Relaxed structures: Ni5Zn4Ga

A uniaxial stress strained Ni5Zn4Ga along [001]. Positive strain is tensile. The atoms and the rest of the lattice relaxed, so that the only stress is the imposed one.

Ni5Zn4Ga (P4/m), -1.2% uniaxial strain along [001], relaxed in PBE (VASP):
{"group": "P4/m", "cell": {"a": 6.657, "c": 2.744}, "sites": [["Ga", "1d", 0.5, 0.5, 0.5], ["Ni", "1a", 0, 0, 0], ["Ni", "4j", 0.207, 0.6007, 0], ["Zn", "4k", 0.0943, 0.3011, 0.5]]}

Ni5Zn4Ga (P4/m), -2.4% uniaxial strain along [001], relaxed in PBE (VASP):
{"group": "P4/m", "cell": {"a": 6.689, "c": 2.711}, "sites": [["Ga", "1d", 0.5, 0.5, 0.5], ["Ni", "1a", 0, 0, 0], ["Ni", "4j", 0.2072, 0.6007, 0], ["Zn", "4k", 0.0942, 0.3012, 0.5]]}

Ni5Zn4Ga (P4/m), -3.6% uniaxial strain along [001], relaxed in PBE (VASP):
{"group": "P4/m", "cell": {"a": 6.72, "c": 2.677}, "sites": [["Ga", "1d", 0.5, 0.5, 0.5], ["Ni", "1a", 0, 0, 0], ["Ni", "4j", 0.2074, 0.6008, 0], ["Zn", "4k", 0.094, 0.3012, 0.5]]}

Ni5Zn4Ga (P4/m), -3.6% uniaxial strain along [001], other dimensions held, relaxed in PBE (VASP):
{"group": "P4/m", "cell": {"a": 6.623, "c": 2.677}, "sites": [["Ga", "1d", 0.5, 0.5, 0.5], ["Ni", "1a", 0, 0, 0], ["Ni", "4j", 0.2062, 0.6004, 0], ["Zn", "4k", 0.0948, 0.3008, 0.5]]}
